Relaxed structures: Pb2ZrNbO6

In Pb2ZrNbO6 at 9 GPa, every Zr atom was replaced by Sn or Hf. Each began in the structure of Pb2ZrNbO6, and the atoms and the lattice relaxed at 9 GPa within its symmetry.

Pb2SnNbO6 (P4/mmm), at 9 GPa, relaxed in PBE (VASP):
{"group": "P4/mmm", "cell": {"a": 4.054, "c": 8.085}, "sites": [["Nb", "1c", 0.5, 0.5, 0], ["O", "2e", 0, 0.5, 0.5], ["O", "2f", 0, 0.5, 0], ["O", "2h", 0.5, 0.5, 0.2435], ["Pb", "2g", 0, 0, 0.2529], ["Sn", "1d", 0.5, 0.5, 0.5]]}

Pb2HfNbO6 (P4/mmm), at 9 GPa, relaxed in PBE (VASP):
{"group": "P4/mmm", "cell": {"a": 4.052, "c": 8.12}, "sites": [["Hf", "1d", 0.5, 0.5, 0.5], ["Nb", "1c", 0.5, 0.5, 0], ["O", "2e", 0, 0.5, 0.5], ["O", "2f", 0, 0.5, 0], ["O", "2h", 0.5, 0.5, 0.2463], ["Pb", "2g", 0, 0, 0.2519]]}
